Relaxed structures: CaBe2As2

Films of CaBe2As2 with (11-20) faces were cut to different thicknesses. Each has the bulk's composition, and bare surfaces. Indices refer to the conventional cell of the ordered crystal (P-3m1). The in-plane lattice was held at the bulk's, and all atoms relaxed.

The (11-20) surface of CaBe2As2 (P-3m1), 3.9 Å film, relaxed in r2SCAN (VASP):
10
Lattice="6.7985 0 0 0 6.7185 0 0 0 14.928" pbc="T T F"
As 4.906 1.072 6.44
As 1.892 5.646 6.44
Ca 0 3.359 6.577
Be 2.735 0.915 6.979
Be 4.064 5.804 6.979
Be 4.064 2.445 7.949
Be 2.735 4.274 7.949
Ca 0 0 8.352
As 1.892 2.287 8.488
As 4.906 4.431 8.488

The (11-20) surface of CaBe2As2 (P-3m1), 3.9 Å film, relaxed in PBEsol (GPAW):
10
Lattice="6.7433 0 0 0 6.6789 0 0 0 14.928" pbc="T T F"
As 4.877 1.067 6.414
As 1.866 5.612 6.414
Ca 0 3.339 6.6
Be 2.703 0.916 6.976
Be 4.04 5.762 6.976
Be 4.04 2.423 7.952
Be 2.703 4.256 7.952
Ca 0 0 8.328
As 1.866 2.272 8.515
As 4.877 4.406 8.515

The (11-20) surface of CaBe2As2 (P-3m1), 5.8 Å film, relaxed in r2SCAN (VASP):
15
Lattice="6.7985 0 0 0 6.7185 0 0 0 16.856" pbc="T T F"
As 4.843 1.133 6.406
Ca 0 3.359 6.429
As 1.956 5.585 6.406
Be 2.721 0.908 6.869
Be 4.077 5.811 6.869
Ca 0 0 8.428
Be 4.284 2.152 8.428
As 1.856 2.322 8.428
As 4.942 4.397 8.428
Be 2.514 4.566 8.428
Be 2.721 0.908 9.987
Be 4.077 5.811 9.987
Ca 0 3.359 10.427
As 4.843 1.133 10.45
As 1.956 5.585 10.45

The (11-20) surface of CaBe2As2 (P-3m1), 5.8 Å film, relaxed in PBEsol (GPAW):
15
Lattice="6.7433 0 0 0 6.6789 0 0 0 16.856" pbc="T T F"
As 4.821 1.123 6.399
Ca 0 3.339 6.445
As 1.922 5.556 6.399
Be 2.694 0.909 6.883
Be 4.049 5.77 6.883
Ca 0 0 8.428
Be 4.259 2.115 8.428
As 1.836 2.329 8.428
As 4.907 4.35 8.428
Be 2.484 4.564 8.428
Be 2.694 0.909 9.973
Be 4.049 5.77 9.973
Ca 0 3.339 10.412
As 4.821 1.123 10.457
As 1.922 5.556 10.457

The (11-20) surface of CaBe2As2 (P-3m1), 7.7 Å film, relaxed in r2SCAN (VASP):
20
Lattice="6.7985 0 0 0 6.7185 0 0 0 18.784" pbc="T T F"
As 4.838 1.139 6.404
As 1.961 5.579 6.404
Ca 0 3.359 6.483
Be 2.723 0.911 6.884
Be 4.075 5.807 6.884
Ca 0 0 8.284
Be 4.245 2.221 8.371
As 1.879 2.277 8.431
As 4.919 4.442 8.431
Be 2.553 4.498 8.371
Be 2.553 1.139 10.413
As 4.919 1.083 10.353
As 1.879 5.636 10.353
Be 4.245 5.58 10.413
Ca 0 3.359 10.5
Be 4.075 2.448 11.9
Be 2.723 4.27 11.9
Ca 0 0 12.301
As 1.961 2.22 12.38
As 4.838 4.499 12.38

The (11-20) surface of CaBe2As2 (P-3m1), 7.7 Å film, relaxed in PBEsol (GPAW):
20
Lattice="6.7433 0 0 0 6.6789 0 0 0 18.784" pbc="T T F"
As 4.81 1.136 6.402
As 1.934 5.543 6.402
Ca 0 3.339 6.515
Be 2.692 0.91 6.898
Be 4.051 5.769 6.898
Ca 0 0 8.283
Be 4.216 2.197 8.379
As 1.854 2.272 8.448
As 4.89 4.407 8.448
Be 2.527 4.482 8.379
As 4.89 1.067 10.336
As 1.854 5.612 10.336
Be 2.527 1.143 10.405
Be 4.216 5.536 10.405
Ca 0 3.339 10.501
Be 4.051 2.43 11.886
Be 2.692 4.249 11.886
Ca 0 0 12.269
As 1.934 2.203 12.382
As 4.81 4.476 12.382
